Relaxed structures: PdSe

In PdSe, a fraction x of the Pd atoms was replaced by Pt. Every composition used one cell of 16 atoms with 8 of these sites, and the atoms and the lattice relaxed.

PtSe (P42/m), relaxed in PBEsol (VASP):
{"group": "P4_2/m", "cell": {"a": 6.709, "c": 6.917}, "sites": [["Pt", "2c", 0, 0.5, 0], ["Pt", "2e", 0, 0, 0.25], ["Pt", "4j", 0.2591, 0.5267, 0.5], ["Se", "8k", 0.1956, 0.3062, 0.227]]}
